Relaxed structures: CdFeO2

The amount of N in CdFeO2 was varied, by putting it in place of one O atom in cells of 28, 16 and 8 atoms. In each cell the atoms and the lattice relaxed.

N substituting for O in CdFeO2 (R-3m), 7.14% N, spin-polarized, relaxed in PBE (VASP):
{"group": "R3", "cell": {"a": 8.371, "c": 16.4}, "sites": [["Cd", "3a", 0, 0, 0.3541], ["Cd", "9b", 0.0447, 0.8046, 0.0259], ["Cd", "9b", 0.1509, 0.4351, 0.3549], ["Fe", "3a", 0, 0, 0.8582], ["Fe", "9b", 0.0666, 0.8285, 0.5263], ["Fe", "9b", 0.1324, 0.4246, 0.857], ["N", "3a", 0, 0, 0.5934], ["O", "3a", 0, 0, 0.1165], ["O", "9b", 0.05, 0.8077, 0.7902], ["O", "9b", 0.0503, 0.815, 0.2599], ["O", "9b", 0.1337, 0.4281, 0.1127], ["O", "9b", 0.1447, 0.4377, 0.5991]]}

N substituting for O in CdFeO2 (R-3m), 12.5% N, spin-polarized, relaxed in PBE (VASP):
{"group": "R3m", "cell": {"a": 6.33, "c": 16.403}, "sites": [["Cd", "3a", 0, 0, 0.5045], ["Cd", "9b", 0.1668, 0.3336, 0.8324], ["Fe", "3a", 0, 0, 0.9994], ["Fe", "9b", 0.0259, 0.513, 0.9967], ["N", "3a", 0, 0, 0.2532], ["O", "3a", 0, 0, 0.7465], ["O", "9b", 0.004, 0.502, 0.2657], ["O", "9b", 0.1703, 0.3406, 0.0706]]}

N substituting for O in CdFeO2 (R-3m), 25% N, spin-polarized, relaxed in PBE (VASP) (doubtful):
8
Lattice="-3.1291 0 0 -1.5646 -2.7099 0 -1.5646 -0.9033 11.0083" pbc="T T T"
Fe -4.694 -2.71 0.108
N -3.129 -1.807 1.05
Cd -1.565 -0.903 2.701
O -4.694 -2.71 4.356
Fe -3.129 -1.807 5.512
O -1.565 -0.903 6.699
Cd -4.694 -2.71 8.303
O -3.129 -1.807 9.802
